Computed properties of PdCuSnSb (P3m1)

This crystal was modelled from PdAuSnSb (P3m1; itself made from PdAuSn2 by substitution) by replacing Au by Cu.

Method
Structure relaxed by PBEsol in a DFT program. Relaxed separately: the machine-learned potential PET-MAD-S 1.6.

Computing times, on virtual CPUs of a shared Intel Xeon (Granite Rapids) server
Method | k-points | One run
PBEsol | 11×11×7 | 1.7 min on 1 CPU
r2SCAN | 11×11×7 | 83 s on 1 CPU
PET-MAD-S 1.6 | n/a | under 1 s on 1 CPU
One run is the wall time to compute the 4-atom cell from scratch, at fixed geometry with those k-points, plus any analysis of its bands, orbitals and charges, which differs between methods.

PBEsol: This metal's shear constants change too much with the k-mesh or smearing to give. The plasma energy is the unscreened one, from the bands' slopes on the Fermi surface, which was sampled on a fine grid of its own, and not on the k-mesh. It is not the plasmon's energy, which is shifted by transitions between bands. Among metals that have been measured, Drude fits to optical data mostly come within 10% of such values for simple and noble metals. They are up to about 40% lower for transition metals and their compounds, and lower still for strongly correlated ones. The mean over directions is a root mean square. The resistivity is only the part that phonons cause in a perfect, ordered crystal, by the Boltzmann equation with harmonic phonons and no thermal expansion. In tests, half of 39 compounds measured 1.2 to 2 times PBEsol's, in part from their defects. A third measured more, carbides often several times as much, and a few somewhat less. The mean over directions is the inverse of the mean conductivity, and is near a polycrystal's value.

Structure
{"space_group": "P3m1 (No. 156)", "abc_angstrom": [4.113, 4.113, 5.252], "angles": [90, 90, 120], "sites": [["Pd", "1a", 0, 0, 0.0013], ["Sn", "1b", 0.3333, 0.6667, 0.2537], ["Sb", "1c", 0.6667, 0.3333, 0.7426], ["Cu", "1a", 0, 0, 0.5024]]}

Stability
At 0 K, PBEsol finds no imaginary vibration in a supercell of 72 atoms.

Properties
Property | Method and value
Formation energy (eV/atom) | PBEsol gives −0.284, PET-MAD-S 1.6 gives −0.234
Volume per atom (Å³) | PBEsol gives 19.24, PET-MAD-S 1.6 gives 19.70
Resistivity from phonons at 300 K (mean over directions), in μΩ cm | PBEsol gives 10.7
Drude plasma energy (mean over directions), in eV | PBEsol gives 6.96

It has no band gap in PBEsol.